Computed properties of TaSiCSn (P3m1)

TaSiCSn was derived from GeSiCSn (P3m1; itself made from SiC by substitution) by replacing Ge by Pb, then replacing Pb by Ta.

Method
rev-vdW-DF2: plane-wave DFT (Quantum ESPRESSO), gave the structure
r2SCAN: meta-GGA DFT (VASP), at the rev-vdW-DF2 geometry

Computing times, on virtual CPUs of a shared server
Method | k-points | One run
rev-vdW-DF2 (Quantum ESPRESSO) | 12×12×1 | 3.1 min on 8 CPUs
r2SCAN (VASP) | 12×12×1 | not given
One run is the wall time to compute the 12-atom cell from scratch, at fixed geometry with those k-points, plus any analysis of its bands, orbitals and charges, which differs between methods.

A machine-learned potential finds that this structure, once disturbed, distorts and gains at least 297 meV per atom. The density of states is a broadened average over interpolated bands, and can be 20% or more from the value at the Fermi level itself. The formation energy's elemental references include diamond-cubic C.

Structure
The crystal is trigonal, P3m1 (No. 156), with a = 3.144 Å, c = 23.235 Å. Its sites are C 1b (1/3, 2/3, 0.3053), 1c (2/3, 1/3, 0.1687), 1c (2/3, 1/3, 0.4134); Si 1c (2/3, 1/3, 0.3321), 1b (1/3, 2/3, 0.4425), 1c (2/3, 1/3, 0.6466); Ta 1b (1/3, 2/3, 0.5577), 1b (1/3, 2/3, 0.9801), 1c (2/3, 1/3, 0.7557); Sn 1b (1/3, 2/3, 0.2110), 1b (1/3, 2/3, 0.8591), 1c (2/3, 1/3, 0.0777).

Properties
Formation energy (eV/atom): rev-vdW-DF2 gives 0.491
Volume per atom (Å³): rev-vdW-DF2 gives 16.58
Density of states within 0.4 eV of E_F (states/eV per atom): rev-vdW-DF2 gives 0.57, r2SCAN gives 0.52

It has no band gap in rev-vdW-DF2, and the states at the Fermi level are mainly Ta d.

Stability
In rev-vdW-DF2 it is unstable against its elements.